Magnetic moments of Nd4Co3Ga16 (P4/mmm)

The starting structure is that of Gd4Co3Ga16 (P4/mmm), with Gd replaced by Nd.

VASP relaxed the atoms and the lattice in PBE, with PBE PAW potentials (Co, Ga_d, Nd_3), a 520 eV cutoff, Gaussian smearing of 0.1 eV and 4×4×3 k-points along the computed cell's own vectors. The spins are collinear and spin–orbit coupling is left out, so no moment has an orbital part. An atom's moment is the part within a sphere round it, so the atoms' moments needn't add up to the cell's.

Computing times, on virtual CPUs of a shared server
Method | k-points | Work | Runs | Total CPU time
PBE (VASP) | 4×4×3 | 1 cell of 23 atoms, relaxed | 4 | 4.6 h
A total includes any relaxation, mostly from another method's geometry, and further runs for band edges, spin states, other properties or references, whose cells and meshes can differ.

The 4f electrons of Nd are frozen in the core, as in Nd³⁺, so no computed moment includes theirs. By Hund's rules the free ion has 3.27 μB, from spin and orbit together, and a crystal's field can lower that. The PBE formation energy is against the pure elements, each relaxed by the same method, and has no fitted corrections. In a test on known compounds, such values lay typically 0.05 eV per atom from measured enthalpies, and over 0.18 in one case of ten. It doesn't show whether the crystal is stable against other compounds.

The crystal is tetragonal (P4/mmm). Its 23-atom cell in POSCAR format:
Nd4Co3Ga16
1.0
6.1217 0 0
0 6.1217 0
0 0 11.349
Co Ga Nd
3 16 4
Direct
0.5 0.5 0
0.5 0 0.5
0 0.5 0.5
0.5 0.5 0.2184
0.5 0.5 0.7816
0 0 0.8075
0 0 0.1925
0.7802 0.7802 0
0.2198 0.2198 0
0.2198 0.7802 0
0.7802 0.2198 0
0.7488 0.7488 0.6125
0.2512 0.2512 0.6125
0.2512 0.7488 0.3875
0.7488 0.2512 0.3875
0.2512 0.2512 0.3875
0.7488 0.7488 0.3875
0.2512 0.7488 0.6125
0.7488 0.2512 0.6125
0 0.5 0.8037
0 0.5 0.1963
0.5 0 0.1963
0.5 0 0.8037

Spin moments in μB, without the 4f electrons of Nd, in the same order of atoms:
PBE: 0.00 0.00 0.00 0.00 0.00 0.00 0.00 0.00 0.00 0.00 0.00 0.00 0.00 0.00 0.00 0.00 0.00 0.00 0.00 0.00 0.00 0.00 0.00

Property | Method and value
Net spin moment of the 23-atom cell, without the 4f electrons of Nd | PBE gives 0.00 μB
Formation energy | PBE gives −0.500 eV/atom
Volume | PBE gives 18.49 Å³ per atom

In PBE the state given has no atom with a moment of 0.1 μB or more, and no gap or one of under 0.1 eV. Its spins started with sizes of 2.5 μB on Co. The crystal was first relaxed from a start with parallel spins, and two other patterns of signs were then tried at that geometry. Both ended with much the same moments as the first. An order that wasn't tried may lie lower. The relaxation kept the symmetry of the atoms and their starting spins. Any distortions of under 0.02 Å were then averaged out.